Orthorhombic Ru6Pt6CuNi3 from first principles

This crystal was derived from Ru3Co3Cu2 (Pmm2; itself made from Co by substitution) by replacing 75% of the Cu by Ni in an ordered pattern, then replacing Co by Pt.

How was it computed?
The geometry is from r2SCAN (500 eV cutoff) under symmetry constraints. Values from the machine-learned potential SevenNet-l3i5 follow a separate relaxation.

Computing times, on virtual CPUs of a shared AMD EPYC server
Method | k-points | One run
r2SCAN | 6×6×6 | 2.1 min on 2 CPUs
r2SCAN+rVV10 | 6×6×6 | 88 s on 2 CPUs
SevenNet-l3i5 | n/a | under 1 s on 1 CPU
One run is the wall time to compute the 16-atom cell from scratch, at fixed geometry with those k-points, plus any analysis of its bands, orbitals and charges, which differs between methods.

The properties listed below are for a state with no moment on Ni. The density of states is a broadened average over interpolated bands, and can be 20% or more from the value at the Fermi level itself.

Where are the atoms?
The crystal is orthorhombic (Fmm2). Its primitive cell in extended XYZ format, in Å:
16
Lattice="-4.3449 0 -4.6838 4.3449 0 -4.6838 4.3449 -5.3362 0" pbc="T T T"
Pt 4.347 -1.351 -5.437
Pt -0.002 -1.351 -5.437
Pt 4.347 -3.985 -5.437
Pt -0.002 -3.985 -5.437
Pt 2.172 -0.008 -6.299
Pt 2.172 -5.328 -6.299
Cu 2.172 -2.668 -1.597
Ni 2.172 -2.668 -6.322
Ni 0 0 -7.838
Ni 0 0 -3.155
Ru 2.172 -1.319 -3.901
Ru -2.172 -1.322 -3.868
Ru -0.02 -2.668 -3.071
Ru 4.364 -2.668 -3.071
Ru 2.172 -4.017 -3.901
Ru 6.517 -4.014 -3.868

What does the calculation predict?
Method | Formation energy (eV/atom) | Volume per atom (Å³) | Bulk modulus (GPa) | Density of states within 0.4 eV of E_F (states/eV per atom)
r2SCAN | 0.097 | 13.57 | n/a | 1.27
SevenNet-l3i5 | 0.037 | 13.90 | 255 | n/a

It has no band gap in r2SCAN, and the states at the Fermi level are mainly Ru d, Pt d and Ni d. The hybrid HSE06 in a DFT program has no result, as its electronic state failed the program's own checks.

What is known of its stability?
At 0 K, SevenNet-l3i5 finds no imaginary vibration at the zone centre. In r2SCAN it is unstable against its elements.